Relaxed structures: Sr3V2O8

In Sr3V2O8, one V atom in 8 was replaced by Al or P. All runs used one cell of 52 atoms, in which the atoms and the lattice relaxed.

Al substituting for V in Sr3V2O8 (R-3m), 1 in 8, spin-polarized, relaxed in HSE06:
{"group": "R3m", "cell": {"a": 11.234, "c": 20.153}, "sites": [["Al", "3a", 0, 0, 0.4005], ["O", "3a", 0, 0, 0.3175], ["O", "3a", 0, 0, 0.6779], ["O", "9b", 0.0802, 0.1603, 0.4414], ["O", "9b", 0.0842, 0.1684, 0.8996], ["O", "9b", 0.1655, 0.0827, 0.5673], ["O", "9b", 0.167, 0.3339, 0.6556], ["O", "9b", 0.1679, 0.3358, 0.0109], ["O", "9b", 0.1695, 0.0848, 0.1005], ["O", "18c", 0.0007, 0.2502, 0.7666], ["O", "18c", 0.0825, 0.4134, 0.8983], ["Sr", "3a", 0, 0, 0.0006], ["Sr", "3a", 0, 0, 0.2024], ["Sr", "3a", 0, 0, 0.7974], ["Sr", "9b", 0.1672, 0.3343, 0.3306], ["Sr", "9b", 0.1679, 0.3357, 0.1316], ["Sr", "9b", 0.1688, 0.3377, 0.536], ["V", "3a", 0, 0, 0.5948], ["V", "9b", 0.0005, 0.5003, 0.4054], ["V", "9b", 0.1669, 0.3337, 0.9276]]}

Al substituting for V in Sr3V2O8 (R-3m), 1 in 8, spin-polarized, relaxed in PBEsol:
{"group": "R3m", "cell": {"a": 11.171, "c": 19.989}, "sites": [["Al", "3a", 0, 0, 0.9083], ["O", "3a", 0, 0, 0.1787], ["O", "3a", 0, 0, 0.8211], ["O", "9b", 0.0011, 0.5005, 0.821], ["O", "9b", 0.0834, 0.1668, 0.3982], ["O", "9b", 0.0845, 0.1691, 0.9387], ["O", "9b", 0.1667, 0.0833, 0.6009], ["O", "9b", 0.167, 0.334, 0.5115], ["O", "9b", 0.1672, 0.0836, 0.066], ["O", "18c", 0, 0.2489, 0.2679], ["O", "18c", 0.0003, 0.25, 0.7314], ["Sr", "3a", 0, 0, 0.2982], ["Sr", "3a", 0, 0, 0.4999], ["Sr", "3a", 0, 0, 0.7008], ["Sr", "9b", 0.1675, 0.335, 0.8332], ["Sr", "9b", 0.1677, 0.3355, 0.0345], ["Sr", "9b", 0.1693, 0.3386, 0.6312], ["V", "3a", 0, 0, 0.0942], ["V", "9b", 0, 0.5, 0.9056], ["V", "9b", 0.1669, 0.3338, 0.4269]]}

Al substituting for V in Sr3V2O8 (R-3m), 1 in 8, spin-polarized, relaxed in r2SCAN:
{"group": "R3m", "cell": {"a": 11.229, "c": 20.133}, "sites": [["Al", "3a", 0, 0, 0.4067], ["O", "3a", 0, 0, 0.3214], ["O", "3a", 0, 0, 0.6778], ["O", "9b", 0.0009, 0.5005, 0.3216], ["O", "9b", 0.0831, 0.1661, 0.4392], ["O", "9b", 0.0838, 0.1677, 0.8984], ["O", "9b", 0.1662, 0.0831, 0.5658], ["O", "9b", 0.1667, 0.3334, 0.0112], ["O", "9b", 0.1679, 0.0839, 0.1009], ["O", "18c", 0.0007, 0.2494, 0.7675], ["O", "18c", 0.0835, 0.4161, 0.8985], ["Sr", "3a", 0, 0, 0.0001], ["Sr", "3a", 0, 0, 0.2014], ["Sr", "3a", 0, 0, 0.7977], ["Sr", "9b", 0.1683, 0.3365, 0.3325], ["Sr", "9b", 0.1683, 0.3365, 0.5349], ["Sr", "9b", 0.1684, 0.3369, 0.1312], ["V", "3a", 0, 0, 0.5938], ["V", "9b", 0.0002, 0.5001, 0.4056], ["V", "9b", 0.1668, 0.3336, 0.9272]]}

P substituting for V in Sr3V2O8 (R-3m), 1 in 8, relaxed in HSE06:
{"group": "R3m", "cell": {"a": 11.212, "c": 19.996}, "sites": [["O", "3a", 0, 0, 0.1783], ["O", "3a", 0, 0, 0.8289], ["O", "9b", 0.0043, 0.5021, 0.1775], ["O", "9b", 0.0752, 0.1503, 0.9316], ["O", "9b", 0.084, 0.168, 0.3977], ["O", "9b", 0.1652, 0.0826, 0.0661], ["O", "9b", 0.1681, 0.0841, 0.6017], ["O", "9b", 0.1681, 0.3363, 0.1554], ["O", "18c", 0.0012, 0.2527, 0.2675], ["O", "18c", 0.0847, 0.4164, 0.3993], ["P", "3a", 0, 0, 0.9058], ["Sr", "3a", 0, 0, 0.2985], ["Sr", "3a", 0, 0, 0.4998], ["Sr", "3a", 0, 0, 0.7061], ["Sr", "9b", 0.0044, 0.5022, 0.7014], ["Sr", "9b", 0.0048, 0.5024, 0.5005], ["Sr", "9b", 0.1667, 0.3333, 0.6309], ["V", "3a", 0, 0, 0.0946], ["V", "9b", 0.0013, 0.5007, 0.0938], ["V", "9b", 0.1672, 0.3344, 0.2392]]}

P substituting for V in Sr3V2O8 (R-3m), 1 in 8, relaxed in PBEsol:
{"group": "R3m", "cell": {"a": 11.097, "c": 19.963}, "sites": [["O", "3a", 0, 0, 0.1789], ["O", "3a", 0, 0, 0.8287], ["O", "9b", 0.005, 0.5025, 0.1782], ["O", "9b", 0.0764, 0.1528, 0.9323], ["O", "9b", 0.0828, 0.1655, 0.3968], ["O", "9b", 0.1657, 0.0828, 0.6027], ["O", "9b", 0.1676, 0.0838, 0.0653], ["O", "9b", 0.1685, 0.337, 0.1547], ["O", "18c", 0.0007, 0.2498, 0.7319], ["O", "18c", 0.0818, 0.4139, 0.9348], ["P", "3a", 0, 0, 0.9062], ["Sr", "3a", 0, 0, 0.2981], ["Sr", "3a", 0, 0, 0.4997], ["Sr", "3a", 0, 0, 0.7064], ["Sr", "9b", 0.0005, 0.5002, 0.2975], ["Sr", "9b", 0.0044, 0.5022, 0.5005], ["Sr", "9b", 0.0047, 0.5023, 0.7014], ["V", "3a", 0, 0, 0.0943], ["V", "9b", 0.0015, 0.5008, 0.0936], ["V", "9b", 0.1673, 0.3345, 0.2394]]}

P substituting for V in Sr3V2O8 (R-3m), 1 in 8, relaxed in r2SCAN:
{"group": "R3m", "cell": {"a": 11.163, "c": 20.085}, "sites": [["O", "3a", 0, 0, 0.1786], ["O", "3a", 0, 0, 0.8295], ["O", "9b", 0.0045, 0.5022, 0.1777], ["O", "9b", 0.0756, 0.1512, 0.9321], ["O", "9b", 0.0833, 0.1666, 0.3971], ["O", "9b", 0.1666, 0.0833, 0.0656], ["O", "9b", 0.1667, 0.0834, 0.6024], ["O", "9b", 0.1686, 0.3372, 0.1551], ["O", "18c", 0.0812, 0.4144, 0.9345], ["O", "18c", 0.084, 0.4171, 0.3988], ["P", "3a", 0, 0, 0.9062], ["Sr", "3a", 0, 0, 0.2981], ["Sr", "3a", 0, 0, 0.4998], ["Sr", "3a", 0, 0, 0.7063], ["Sr", "9b", 0, 0.5, 0.2974], ["Sr", "9b", 0.0046, 0.5023, 0.7014], ["Sr", "9b", 0.0052, 0.5026, 0.5006], ["V", "3a", 0, 0, 0.0945], ["V", "9b", 0.0015, 0.5007, 0.0936], ["V", "9b", 0.1673, 0.3346, 0.2393]]}
